Relaxed structures from a DFT study of interstitial C in Nb2O5 (C2/c)

They can include metastable forms and reference structures, such as a clean host or a free molecule. Learned potentials proposed many of the starting structures, and made any amorphous part.

A periodic cell (CNb48O120, charge +2), relaxed in r2SCAN:
169
Lattice="-12.7944 0 -0.0595 -3.5454 7.3394 -10.813 -3.5454 -7.3394 -10.813" pbc="T T T"
O -17.442 -0.37 -20.982
O -7.456 0.459 -20.286
O -10.269 -0.348 -19.622
O -12.787 0.299 -19.14
O -15.641 -0.285 -18.775
O -18.16 0.372 -18.291
O -11.781 -2.063 -18.238
Nb -9.967 -1.164 -17.567
Nb -6.4 -1.158 -17.581
O -8.186 -0.433 -17.574
Nb -16.352 1.261 -17.614
Nb -12.78 1.29 -17.61
O -14.569 2.004 -17.63
O -17.407 -2.081 -16.963
O -17.371 2.815 -16.975
O -10.986 0.382 -16.929
O -13.513 -0.252 -16.452
O -7.121 -2.681 -16.379
O -7.109 2.173 -16.424
O -16.351 0.284 -16.079
O -9.97 -2.141 -16.023
O -9.931 2.728 -16.039
O -12.511 -2.781 -15.553
O -12.464 2.107 -15.567
O -6.079 -0.341 -15.525
O -15.299 -1.974 -14.919
Nb -17.084 -1.252 -14.91
Nb -13.525 -1.221 -14.912
O -8.887 0.465 -14.872
Nb -10.677 1.185 -14.881
Nb -7.104 1.2 -14.884
O -15.268 2.917 -14.93
Nb -17.058 3.626 -14.921
Nb -13.486 3.652 -14.926
O -8.936 -4.39 -14.791
Nb -10.706 -3.651 -14.833
Nb -7.163 -3.635 -14.83
O -5.303 -2.818 -14.21
O -11.708 -0.348 -14.231
O -5.291 2.091 -14.204
O -11.685 4.555 -14.241
O -14.243 -4.628 -13.804
O -14.214 5.181 -13.76
O -7.851 -2.119 -13.701
O -14.227 0.304 -13.743
O -7.812 2.732 -13.7
O -17.019 -5.242 -13.408
O -17.072 -0.269 -13.378
O -10.668 2.181 -13.352
O -17.053 4.619 -13.392
O -10.664 -2.694 -13.29
O -13.197 -2.087 -12.863
O -13.187 2.825 -12.873
O -6.795 -4.526 -12.836
O -6.798 0.377 -12.812
O -6.781 5.251 -12.823
Nb -4.912 -3.778 -12.269
Nb -14.192 -3.676 -12.26
Nb -11.37 -6.102 -12.2
Nb -7.815 -6.084 -12.185
O -9.593 -5.356 -12.173
O -15.973 -2.927 -12.236
Nb -11.441 -1.17 -12.175
Nb -7.896 -1.106 -12.175
O -9.646 -0.397 -12.185
Nb -14.21 1.306 -12.216
Nb -4.984 1.288 -12.166
O -15.997 2.017 -12.209
Nb -11.374 3.724 -12.2
Nb -7.808 3.709 -12.16
O -9.592 4.441 -12.168
Nb -14.199 6.157 -12.222
Nb -4.967 6.162 -12.156
O -12.388 -4.54 -11.562
O -5.954 -2.098 -11.584
O -12.428 0.384 -11.531
O -6.004 2.818 -11.491
O -12.409 5.252 -11.546
O -14.919 -5.2 -11.084
O -14.906 -0.319 -11.088
O -14.943 4.617 -11.063
O -8.478 -2.685 -11.004
O -8.507 2.17 -10.98
O -8.526 7.069 -11.012
O -11.377 -7.077 -10.66
O -11.393 2.731 -10.654
O -4.97 -4.612 -10.649
O -11.402 -2.156 -10.642
O -4.942 0.283 -10.637
O -4.956 5.175 -10.618
O -13.878 -2.896 -10.22
O -13.926 2.083 -10.167
O -7.481 -5.233 -10.138
O -7.447 -0.357 -10.139
O -7.497 4.54 -10.121
Nb -5.667 -1.457 -9.803
Nb -14.813 -1.369 -9.617
Nb -14.919 -6.166 -9.532
Nb -5.7 -6.16 -9.465
O -10.272 -4.458 -9.509
Nb -12.058 -3.758 -9.505
Nb -8.511 -3.708 -9.48
O -3.891 -2.008 -9.49
O -10.299 0.478 -9.467
Nb -12.089 1.214 -9.504
Nb -14.941 3.641 -9.526
Nb -5.693 3.662 -9.459
O -10.31 5.35 -9.477
Nb -12.103 6.066 -9.491
Nb -8.531 6.085 -9.478
Nb -8.5 1.183 -9.447
O -3.929 2.888 -9.424
O -13.105 -5.268 -8.865
O -13.195 -0.339 -8.872
O -6.666 -2.755 -8.804
O -6.674 2.075 -8.764
O -13.144 4.523 -8.846
O -3.013 0.205 -8.434
O -2.829 -4.606 -8.317
O -9.226 -2.159 -8.343
O -9.21 2.722 -8.28
O -2.866 5.184 -8.295
O -12.117 -2.719 -8.004
O -5.264 -0.173 -8.026
O -12.118 2.165 -7.955
O -5.679 -5.154 -7.943
O -5.71 4.638 -7.921
C -4.113 0.277 -7.798
O -8.194 -4.508 -7.463
O -14.633 -2.057 -7.51
O -8.099 0.33 -7.46
O -14.666 2.802 -7.489
Nb -6.384 -3.634 -6.756
Nb -2.826 -3.632 -6.775
O -4.602 -2.887 -6.763
Nb -12.826 -1.174 -6.825
Nb -9.226 -1.172 -6.811
O -11.023 -0.464 -6.837
Nb -12.872 3.712 -6.804
Nb -9.308 3.773 -6.781
O -11.085 4.458 -6.812
Nb -6.458 1.45 -6.705
Nb -2.926 1.406 -6.534
O -4.719 2.281 -6.538
O -7.418 -2.088 -6.134
O -13.852 0.385 -6.148
O -7.488 2.872 -6.048
O -9.941 -2.706 -5.654
O -9.973 2.18 -5.642
O -3.512 -0.294 -5.538
O -12.814 -2.154 -5.297
O -6.379 0.285 -5.294
O -12.869 2.72 -5.267
O -8.908 -0.346 -4.784
O -2.521 -2.824 -4.717
O -2.616 2.075 -4.649
Nb -13.482 1.095 -4.166
O -5.344 -2.018 -4.078
Nb -7.11 -1.256 -4.114
O -11.719 0.417 -4.124
Nb -9.921 1.184 -4.119
Nb -3.555 -1.32 -4.023
O -1.732 -0.38 -3.392
O -8.164 2.106 -3.423
O -4.269 0.26 -2.895
O -7.106 -0.259 -2.579
O -9.636 0.36 -2.067
O -12.44 -0.449 -1.404
O -2.456 0.359 -0.701

A periodic cell (CNb48O120, charge +4), relaxed in r2SCAN:
169
Lattice="-12.7944 0 -0.0595 -3.5454 7.3394 -10.813 -3.5454 -7.3394 -10.813" pbc="T T T"
O -17.438 -0.333 -20.981
O -7.436 0.47 -20.262
O -10.267 -0.368 -19.623
O -12.782 0.28 -19.136
O -15.653 -0.3 -18.744
O -18.15 0.359 -18.27
O -11.755 -2.086 -18.249
Nb -9.985 -1.182 -17.554
Nb -6.442 -1.158 -17.617
O -8.19 -0.426 -17.604
Nb -16.349 1.243 -17.576
Nb -12.777 1.276 -17.607
O -14.576 1.979 -17.598
O -17.326 -2.111 -16.976
O -10.986 0.371 -16.919
O -17.359 2.794 -16.93
O -13.495 -0.282 -16.451
O -7.09 -2.709 -16.442
O -7.11 2.103 -16.367
O -9.95 -2.148 -16.013
O -16.345 0.302 -15.991
O -9.925 2.718 -16.041
O -12.466 -2.805 -15.552
O -12.459 2.093 -15.558
O -6.041 -0.392 -15.511
Nb -17.052 -1.436 -15.188
O -8.89 -4.441 -14.908
Nb -10.68 -3.72 -14.884
Nb -7.12 -3.712 -14.925
O -15.278 -1.988 -14.895
Nb -13.449 -1.234 -14.909
Nb -10.66 1.199 -14.88
O -15.257 2.909 -14.897
Nb -17.042 3.605 -14.89
Nb -13.479 3.657 -14.95
O -8.863 0.441 -14.836
Nb -7.08 1.11 -14.798
O -5.287 -2.799 -14.233
O -11.681 -0.365 -14.229
O -5.211 1.992 -14.164
O -11.674 4.527 -14.24
O -14.185 0.292 -13.751
O -14.197 5.193 -13.773
O -14.211 -4.605 -13.737
O -7.801 -2.189 -13.713
O -7.743 2.692 -13.668
O -16.95 -5.08 -13.389
O -17.061 4.594 -13.358
O -10.672 -2.743 -13.33
O -10.671 2.173 -13.345
O -16.74 -0.626 -13.042
O -13.196 -2.099 -12.855
O -13.197 2.84 -12.893
O -6.785 -4.539 -12.821
O -6.667 0.29 -12.836
O -6.776 5.263 -12.821
Nb -11.338 -6.157 -12.217
O -9.588 -5.349 -12.182
Nb -14.047 -3.724 -12.175
Nb -5.133 -3.723 -12.188
O -15.984 -2.566 -12.213
C -15.984 -1.242 -12.211
Nb -11.365 -1.224 -12.192
Nb -7.814 -1.22 -12.169
O -9.588 -0.465 -12.184
Nb -14.154 1.347 -12.249
O -15.984 1.934 -12.211
Nb -11.364 3.743 -12.195
Nb -7.809 3.742 -12.17
O -9.587 4.457 -12.18
Nb -14.207 6.147 -12.224
Nb -7.84 -6.163 -12.143
Nb -5.019 1.346 -12.114
Nb -4.967 6.15 -12.141
O -12.39 -4.537 -11.543
O -5.976 -2.098 -11.506
O -12.509 0.287 -11.525
O -5.979 2.841 -11.472
O -12.398 5.263 -11.542
O -15.23 -0.627 -11.38
O -14.907 4.596 -11.063
O -15.013 -5.082 -11.03
O -8.501 -2.741 -11.032
O -8.503 2.173 -11.019
O -8.537 7.031 -11.018
O -11.433 2.69 -10.698
O -11.365 -7.061 -10.642
O -4.966 -4.606 -10.628
O -11.369 -2.189 -10.647
O -4.989 0.294 -10.611
O -4.978 5.193 -10.591
O -13.964 1.991 -10.2
O -7.48 -5.26 -10.133
O -13.887 -2.798 -10.129
O -7.494 -0.366 -10.137
O -7.5 4.528 -10.121
Nb -12.091 1.111 -9.566
Nb -14.916 -6.141 -9.518
O -10.287 -4.442 -9.461
Nb -8.498 -3.721 -9.48
O -3.894 -1.987 -9.465
Nb -5.723 -1.238 -9.454
O -10.309 0.441 -9.53
Nb -8.513 1.198 -9.483
O -3.917 2.91 -9.466
Nb -14.926 3.604 -9.532
O -10.323 5.344 -9.488
Nb -12.115 6.075 -9.479
Nb -5.701 -6.186 -9.449
Nb -12.058 -3.713 -9.437
Nb -5.696 3.66 -9.415
Nb -8.543 6.052 -9.45
Nb -14.913 -1.434 -9.232
O -13.132 -0.392 -8.853
O -13.114 4.502 -8.864
O -13.11 -5.242 -8.832
O -6.706 -2.805 -8.812
O -6.715 2.095 -8.806
O -9.225 -2.149 -8.352
O -2.83 0.301 -8.37
O -2.836 -4.626 -8.252
O -9.252 2.719 -8.325
O -2.84 5.172 -8.313
O -12.066 2.101 -7.995
O -5.683 -5.173 -7.93
O -12.084 -2.712 -7.918
O -5.683 -0.281 -7.913
O -5.676 4.614 -7.871
O -14.608 2.795 -7.493
O -8.204 -4.522 -7.441
O -14.641 -2.11 -7.445
O -8.191 0.373 -7.445
Nb -12.741 3.581 -6.894
Nb -6.395 -3.644 -6.771
Nb -9.188 -1.183 -6.81
O -10.982 -0.428 -6.76
Nb -2.827 1.244 -6.786
Nb -6.396 1.276 -6.759
O -4.598 1.982 -6.766
Nb -9.234 3.693 -6.78
O -11.02 4.428 -6.807
Nb -2.886 -3.759 -6.653
O -4.609 -2.911 -6.742
Nb -12.731 -1.158 -6.746
O -13.815 0.36 -6.151
O -7.42 -2.086 -6.117
O -7.427 2.817 -6.111
O -9.953 -2.727 -5.679
O -3.52 -0.297 -5.619
O -9.946 2.164 -5.621
O -12.788 2.719 -5.293
O -12.787 -2.169 -5.237
O -6.393 0.279 -5.23
O -2.513 -2.836 -4.686
O -8.908 -0.371 -4.74
O -2.517 2.1 -4.716
O -5.305 -1.992 -4.062
Nb -7.087 -1.284 -4.097
Nb -3.514 -1.262 -4.069
O -11.738 0.471 -4.099
Nb -13.509 1.203 -4.089
Nb -9.929 1.152 -4.102
O -1.736 -0.331 -3.379
O -8.15 2.079 -3.418
O -4.264 0.281 -2.91
O -7.091 -0.306 -2.533
O -9.634 0.367 -2.045
O -12.439 -0.45 -1.398
O -2.449 0.368 -0.692

A periodic cell (CNb48O120), relaxed in r2SCAN:
169
Lattice="-12.7944 0 -0.0595 -3.5454 7.3394 -10.813 -3.5454 -7.3394 -10.813" pbc="T T T"
O -17.502 -0.369 -20.989
O -7.484 0.484 -20.303
O -10.212 -0.385 -19.541
O -12.796 0.266 -19.179
O -15.668 -0.263 -18.767
O -18.163 0.391 -18.302
O -11.736 -2.108 -18.18
Nb -6.343 -1.173 -17.602
Nb -12.773 1.249 -17.633
Nb -16.34 1.28 -17.634
O -14.549 1.996 -17.626
Nb -9.895 -1.176 -17.547
O -8.131 -0.438 -17.544
O -17.354 -2.071 -16.982
O -17.375 2.822 -16.972
O -10.969 0.347 -16.94
O -7.092 -2.72 -16.463
O -13.48 -0.292 -16.463
O -7.096 2.163 -16.43
O -16.334 0.302 -16.091
O -9.946 2.718 -16.063
O -9.916 -2.195 -16.023
O -12.473 2.075 -15.579
O -12.448 -2.829 -15.536
O -6.049 -0.363 -15.542
Nb -10.63 -3.727 -14.865
Nb -7.048 -3.658 -14.907
O -15.253 -1.987 -14.915
Nb -13.463 -1.271 -14.921
Nb -17.025 -1.24 -14.928
O -8.872 0.452 -14.895
Nb -10.664 1.172 -14.904
Nb -7.081 1.162 -14.905
O -15.282 2.904 -14.915
Nb -17.069 3.628 -14.919
Nb -13.492 3.615 -14.926
O -8.824 -4.434 -14.798
O -11.673 -0.384 -14.25
O -5.252 -2.776 -14.249
O -5.282 2.077 -14.22
O -11.699 4.512 -14.246
O -14.204 -4.607 -13.76
O -7.79 -2.115 -13.752
O -14.199 0.273 -13.758
O -7.786 2.712 -13.748
O -14.208 5.164 -13.745
O -17.033 -5.15 -13.379
O -17.037 -0.273 -13.378
O -10.704 2.116 -13.357
O -17.092 4.619 -13.386
O -10.644 -2.738 -13.335
O -6.691 -4.395 -12.868
O -13.161 -2.078 -12.868
O -13.197 2.797 -12.869
O -6.771 0.374 -12.838
O -6.824 5.269 -12.818
Nb -7.798 -5.894 -12.325
O -9.608 4.273 -12.27
Nb -11.432 -6.085 -12.185
O -9.627 -5.367 -12.17
Nb -14.189 -3.617 -12.226
O -15.946 -2.845 -12.231
Nb -11.366 -1.177 -12.192
Nb -7.792 -1.168 -12.195
O -9.581 -0.448 -12.19
Nb -14.207 1.242 -12.216
Nb -4.968 1.26 -12.165
O -15.981 1.995 -12.219
Nb -11.42 3.68 -12.196
Nb -7.788 3.662 -12.203
Nb -14.227 6.134 -12.202
Nb -5.01 6.173 -12.163
Nb -4.929 -3.592 -12.132
O -12.396 -4.515 -11.548
O -5.99 -2.057 -11.511
O -12.398 0.359 -11.541
O -5.993 2.807 -11.513
O -12.4 5.252 -11.527
O -9.295 6.398 -11.209
O -14.919 -5.155 -11.068
O -8.522 -2.723 -11.051
O -14.929 4.588 -11.062
O -14.926 -0.28 -11.05
O -8.508 2.145 -11.018
C -8.37 7.167 -10.976
O -11.363 -2.157 -10.654
O -11.38 2.711 -10.652
O -11.448 -7.04 -10.631
O -4.945 -4.588 -10.627
O -4.966 0.288 -10.623
O -5.004 5.181 -10.623
O -7.482 -5.21 -10.189
O -13.885 -2.798 -10.168
O -13.894 2.075 -10.165
O -7.492 -0.361 -10.133
O -7.503 4.508 -10.131
Nb -14.939 -6.155 -9.54
Nb -5.753 -6.191 -9.482
O -10.299 -4.428 -9.501
Nb -12.089 -3.702 -9.492
Nb -8.52 -3.691 -9.503
O -3.906 -1.994 -9.466
Nb -14.915 -1.268 -9.513
Nb -5.69 -1.26 -9.468
O -10.299 0.454 -9.479
Nb -12.086 1.175 -9.49
Nb -8.51 1.176 -9.474
Nb -14.909 3.615 -9.514
Nb -5.674 3.626 -9.455
Nb -12.107 6.056 -9.481
O -3.905 2.886 -9.446
O -10.432 5.252 -9.29
Nb -8.548 5.898 -9.297
O -13.12 -5.239 -8.862
O -6.722 -2.795 -8.822
O -13.115 -0.362 -8.843
O -6.71 2.087 -8.81
O -13.149 4.515 -8.829
O -2.851 -4.598 -8.311
O -9.241 -2.155 -8.339
O -2.843 0.28 -8.294
O -9.224 2.729 -8.307
O -2.854 5.185 -8.322
O -5.704 -5.163 -7.97
O -12.083 -2.724 -7.954
O -12.079 2.168 -7.959
O -5.679 -0.278 -7.93
O -5.682 4.604 -7.913
O -8.211 -4.545 -7.467
O -14.609 -2.079 -7.473
O -14.614 2.805 -7.464
O -8.207 0.358 -7.435
Nb -6.404 -3.636 -6.786
Nb -2.836 -3.631 -6.772
O -4.627 -2.902 -6.768
Nb -12.807 -1.179 -6.794
Nb -9.236 -1.185 -6.793
O -11.02 -0.454 -6.795
Nb -6.397 1.255 -6.763
Nb -2.834 1.259 -6.756
Nb -12.802 3.705 -6.799
O -4.62 1.993 -6.745
Nb -9.242 3.657 -6.734
O -11.012 4.41 -6.722
O -7.437 -2.095 -6.125
O -13.831 0.362 -6.144
O -7.413 2.792 -6.091
O -9.962 -2.731 -5.641
O -3.561 -0.278 -5.594
O -9.951 2.129 -5.627
O -12.802 -2.162 -5.26
O -12.807 2.718 -5.264
O -6.401 0.265 -5.233
O -2.535 -2.807 -4.715
O -8.933 -0.375 -4.745
O -2.519 2.097 -4.71
O -5.339 -1.99 -4.064
Nb -7.13 -1.281 -4.078
Nb -3.552 -1.272 -4.065
O -11.737 0.452 -4.092
Nb -13.523 1.195 -4.089
Nb -9.951 1.157 -4.072
O -1.761 -0.352 -3.392
O -8.141 2.08 -3.421
O -4.285 0.297 -2.918
O -7.16 -0.276 -2.559
O -9.663 0.362 -2.046
O -12.461 -0.47 -1.413
O -2.464 0.407 -0.751

A periodic cell (CNb48O120, charge +1, atomic moments summing to 0.9 μB), relaxed in r2SCAN:
169
Lattice="-12.7944 0 -0.0595 -3.5454 7.3394 -10.813 -3.5454 -7.3394 -10.813" pbc="T T T"
O -17.434 -0.372 -20.985
O -7.449 0.455 -20.283
O -10.261 -0.357 -19.62
O -12.781 0.288 -19.142
O -15.629 -0.288 -18.779
O -18.151 0.362 -18.293
O -11.774 -2.076 -18.243
Nb -9.954 -1.175 -17.571
Nb -6.384 -1.178 -17.581
O -8.174 -0.448 -17.571
Nb -16.345 1.257 -17.617
Nb -12.773 1.278 -17.613
O -14.56 1.997 -17.632
O -17.391 -2.089 -16.967
O -17.362 2.811 -16.982
O -10.976 0.37 -16.933
O -13.504 -0.266 -16.462
O -7.105 -2.698 -16.392
O -7.102 2.172 -16.427
O -16.342 0.277 -16.084
O -9.961 -2.158 -16.031
O -9.924 2.72 -16.043
O -12.506 -2.793 -15.558
O -12.456 2.096 -15.571
O -6.071 -0.349 -15.527
O -15.288 -1.986 -14.922
Nb -17.076 -1.268 -14.919
Nb -13.515 -1.235 -14.918
O -8.878 0.458 -14.877
Nb -10.668 1.177 -14.886
Nb -7.094 1.192 -14.891
O -15.264 2.912 -14.933
Nb -17.052 3.628 -14.927
Nb -13.477 3.644 -14.928
O -8.929 -4.41 -14.798
Nb -10.697 -3.674 -14.849
Nb -7.148 -3.668 -14.849
O -5.292 -2.82 -14.208
O -11.698 -0.358 -14.239
O -5.284 2.087 -14.214
O -11.685 4.544 -14.248
O -14.231 -4.636 -13.8
O -14.212 0.305 -13.765
O -14.212 5.171 -13.762
O -7.83 -2.135 -13.702
O -7.805 2.724 -13.704
O -17.012 -5.245 -13.398
O -17.059 -0.271 -13.393
O -10.656 2.173 -13.358
O -17.047 4.61 -13.39
O -10.664 -2.704 -13.308
O -13.191 -2.091 -12.87
O -13.175 2.817 -12.878
O -6.79 -4.528 -12.828
O -6.787 0.37 -12.823
O -6.771 5.239 -12.809
Nb -4.914 -3.774 -12.264
Nb -14.188 -3.675 -12.26
Nb -11.368 -6.109 -12.209
Nb -7.811 -6.087 -12.178
O -9.591 -5.36 -12.176
O -15.969 -2.93 -12.236
Nb -11.421 -1.18 -12.185
Nb -7.871 -1.124 -12.184
O -9.628 -0.413 -12.192
Nb -14.2 1.292 -12.227
Nb -4.973 1.282 -12.181
O -15.983 2.009 -12.217
Nb -11.369 3.722 -12.21
Nb -7.804 3.697 -12.162
O -9.585 4.436 -12.173
Nb -14.195 6.144 -12.221
Nb -4.963 6.152 -12.151
O -12.383 -4.548 -11.571
O -5.949 -2.099 -11.574
O -12.396 5.251 -11.552
O -12.408 0.379 -11.543
O -5.998 2.807 -11.492
O -14.912 -5.201 -11.08
O -14.881 -0.343 -11.13
O -14.922 4.606 -11.055
O -8.473 -2.694 -11.008
O -8.507 2.157 -10.991
O -8.518 7.061 -11.007
O -11.369 -7.081 -10.667
O -11.386 -2.168 -10.653
O -4.932 0.268 -10.664
O -11.383 2.728 -10.665
O -4.967 -4.615 -10.646
O -4.955 5.161 -10.615
O -13.867 -2.901 -10.22
O -13.915 2.069 -10.18
O -7.474 -5.242 -10.135
O -7.439 -0.362 -10.138
O -7.497 4.524 -10.122
Nb -5.659 -1.449 -9.78
Nb -14.817 -1.361 -9.632
Nb -14.91 -6.171 -9.531
Nb -5.692 -6.166 -9.464
O -10.268 -4.469 -9.518
Nb -12.056 -3.76 -9.511
Nb -8.511 -3.715 -9.484
O -3.884 -2.025 -9.51
O -10.294 0.461 -9.483
Nb -12.08 1.202 -9.514
Nb -8.498 1.17 -9.456
Nb -14.928 3.618 -9.518
Nb -5.687 3.642 -9.46
O -10.301 5.337 -9.482
Nb -12.091 6.062 -9.495
Nb -8.521 6.069 -9.476
O -3.922 2.876 -9.426
O -13.098 -5.274 -8.867
O -13.178 -0.35 -8.888
O -13.128 4.523 -8.861
O -6.666 -2.758 -8.805
O -6.688 2.067 -8.774
O -2.995 0.209 -8.524
O -2.821 -4.611 -8.313
O -9.228 -2.177 -8.347
O -9.214 2.706 -8.289
O -2.857 5.173 -8.299
O -5.235 -0.152 -8.059
O -12.105 -2.73 -8.007
O -12.095 2.158 -7.969
O -5.671 -5.16 -7.942
O -5.705 4.628 -7.927
C -4.069 0.293 -7.832
O -8.187 -4.518 -7.465
O -14.628 -2.057 -7.517
O -8.111 0.305 -7.476
O -14.62 2.806 -7.506
Nb -6.38 -3.639 -6.759
Nb -2.822 -3.628 -6.775
O -4.6 -2.884 -6.774
Nb -12.829 -1.177 -6.829
Nb -9.23 -1.182 -6.814
O -11.022 -0.472 -6.847
Nb -12.866 3.686 -6.81
Nb -9.302 3.757 -6.787
O -11.073 4.447 -6.822
Nb -6.457 1.43 -6.714
Nb -2.92 1.385 -6.549
O -4.756 2.239 -6.544
O -13.828 0.375 -6.157
O -7.422 -2.103 -6.141
O -7.496 2.86 -6.053
O -9.944 -2.72 -5.659
O -9.978 2.167 -5.648
O -3.508 -0.274 -5.496
O -12.802 -2.159 -5.3
O -6.383 0.249 -5.302
O -12.844 2.71 -5.27
O -8.919 -0.361 -4.792
O -2.508 -2.829 -4.726
O -2.572 2.089 -4.612
Nb -13.5 1.094 -4.157
O -5.346 -2.032 -4.078
Nb -7.1 -1.258 -4.123
O -11.723 0.418 -4.125
Nb -9.928 1.17 -4.124
Nb -3.555 -1.327 -4.015
O -1.721 -0.393 -3.381
O -8.159 2.091 -3.434
O -4.268 0.249 -2.879
O -7.103 -0.269 -2.582
O -9.635 0.348 -2.07
O -12.435 -0.461 -1.398
O -2.447 0.353 -0.696

A periodic cell (CNb48O120, charge +3, atomic moments summing to 0.9 μB), relaxed in r2SCAN:
169
Lattice="-12.7944 0 -0.0595 -3.5454 7.3394 -10.813 -3.5454 -7.3394 -10.813" pbc="T T T"
O -17.394 -0.363 -20.946
O -7.501 0.442 -20.255
Nb -18.468 1.017 -20.107
O -10.28 -0.367 -19.617
O -12.789 0.299 -19.167
O -15.598 -0.275 -18.716
O -11.761 -2.078 -18.255
O -18.121 0.347 -18.209
Nb -9.947 -1.186 -17.597
O -8.166 -0.448 -17.557
Nb -16.303 1.288 -17.552
Nb -12.753 1.271 -17.629
O -14.534 2.018 -17.574
Nb -6.411 -1.222 -17.519
O -17.354 -2.089 -16.933
O -10.97 0.366 -16.931
O -17.359 2.821 -16.94
O -13.499 -0.28 -16.49
O -7.077 -2.743 -16.375
O -7.072 2.158 -16.413
O -9.942 -2.17 -16.053
O -16.322 0.286 -16.031
O -9.946 2.724 -16.042
O -12.467 -2.801 -15.561
O -12.461 2.076 -15.554
O -6.056 -0.377 -15.495
Nb -13.48 -1.237 -14.95
O -8.861 -4.433 -14.855
Nb -10.654 -3.691 -14.887
O -15.261 -1.983 -14.896
Nb -17.043 -1.278 -14.894
O -8.855 0.455 -14.871
Nb -10.638 1.156 -14.918
Nb -7.063 1.185 -14.87
O -15.286 2.92 -14.902
Nb -13.477 3.597 -14.913
Nb -17.056 3.654 -14.898
Nb -7.071 -3.744 -14.838
O -5.212 -2.893 -14.169
O -11.681 -0.365 -14.245
O -5.28 2.12 -14.183
O -11.695 4.52 -14.233
O -14.202 0.299 -13.77
O -14.189 -4.603 -13.743
O -7.746 -2.189 -13.671
O -7.811 2.729 -13.714
O -14.208 5.181 -13.733
O -17.064 -0.298 -13.353
O -16.955 4.71 -13.381
O -10.672 -2.714 -13.35
O -10.641 2.136 -13.35
O -16.757 -5.521 -13.048
O -13.203 -2.055 -12.89
O -13.182 2.81 -12.857
O -6.669 -4.597 -12.847
O -6.777 0.376 -12.813
O -6.793 5.251 -12.818
C -16.003 -6.141 -12.22
Nb -11.366 -6.118 -12.195
Nb -7.816 -6.093 -12.175
O -9.596 -5.35 -12.201
Nb -14.16 -3.547 -12.24
O -15.988 -2.961 -12.209
Nb -11.368 -1.157 -12.188
Nb -7.817 -1.15 -12.168
O -9.591 -0.428 -12.178
Nb -14.206 1.249 -12.218
O -15.983 1.993 -12.206
Nb -11.336 3.62 -12.221
O -9.591 4.438 -12.186
Nb -14.036 6.059 -12.168
Nb -5.139 6.067 -12.187
Nb -5.033 -3.545 -12.116
Nb -4.967 1.257 -12.137
Nb -7.842 3.628 -12.136
O -12.382 5.24 -11.554
O -12.516 -4.613 -11.514
O -5.98 -2.041 -11.471
O -12.401 0.371 -11.541
O -5.995 2.814 -11.504
O -15.253 -5.524 -11.386
O -14.906 -0.301 -11.054
O -8.506 -2.71 -11.021
O -8.543 2.14 -11.017
O -15.016 4.702 -11.032
O -8.505 7.049 -11.044
O -11.351 -7.085 -10.654
O -11.438 -2.202 -10.699
O -5.012 -4.587 -10.612
O -4.976 0.304 -10.585
O -11.365 2.722 -10.643
O -4.971 5.181 -10.628
O -7.525 -5.255 -10.153
O -13.967 -2.908 -10.189
O -13.894 2.114 -10.166
O -7.502 -0.358 -10.118
O -7.482 4.524 -10.136
Nb -5.707 -6.143 -9.458
O -10.306 -4.452 -9.534
Nb -12.098 -3.808 -9.547
Nb -8.511 -3.703 -9.49
O -3.92 -1.982 -9.459
Nb -14.926 -1.294 -9.522
O -10.328 0.453 -9.488
Nb -12.123 1.188 -9.474
O -3.895 2.916 -9.453
Nb -14.922 3.651 -9.514
O -10.283 5.341 -9.468
Nb -8.499 6.079 -9.486
Nb -5.699 -1.231 -9.414
Nb -8.552 1.16 -9.448
Nb -5.707 3.6 -9.449
Nb -12.053 6.079 -9.424
O -13.119 -0.386 -8.861
O -13.091 -5.287 -8.818
O -6.722 -2.789 -8.807
O -6.724 2.078 -8.809
O -13.107 4.539 -8.832
O -2.829 -4.618 -8.327
O -9.258 -2.169 -8.326
O -2.847 0.279 -8.312
O -9.241 2.724 -8.324
O -2.829 5.163 -8.26
O -12.06 -2.782 -7.99
O -5.688 -5.153 -7.915
O -5.677 -0.277 -7.871
O -12.111 2.149 -7.929
O -5.685 4.614 -7.932
O -14.606 -2.095 -7.492
O -14.61 2.805 -7.461
O -8.206 -4.515 -7.448
O -8.211 0.361 -7.438
Nb -12.735 -1.315 -6.894
Nb -6.389 -3.632 -6.769
Nb -2.832 -3.647 -6.775
O -4.603 -2.898 -6.755
Nb -9.23 -1.206 -6.781
O -11.017 -0.463 -6.8
Nb -2.902 1.29 -6.803
O -4.65 2.023 -6.794
Nb -12.815 3.705 -6.762
Nb -9.238 3.729 -6.795
O -11.034 4.429 -6.788
Nb -6.445 1.266 -6.743
O -13.789 0.335 -6.168
O -7.431 -2.077 -6.111
O -7.446 2.816 -6.108
O -9.953 -2.73 -5.619
O -3.554 -0.261 -5.632
O -9.955 2.166 -5.638
O -12.79 -2.166 -5.283
O -6.405 0.297 -5.204
O -12.805 2.751 -5.182
O -2.52 -2.786 -4.698
O -8.924 -0.356 -4.737
O -2.501 2.061 -4.71
Nb -13.514 1.014 -4.384
O -5.348 -1.994 -4.089
Nb -7.138 -1.279 -4.08
Nb -3.581 -1.257 -4.108
O -11.739 0.465 -4.085
Nb -9.906 1.216 -4.096
O -1.748 -0.349 -3.422
O -8.138 2.084 -3.42
O -4.261 0.262 -2.902
O -7.135 -0.297 -2.527
O -9.655 0.348 -2.042
O -12.448 -0.124 -1.406
O -2.442 0.353 -0.693
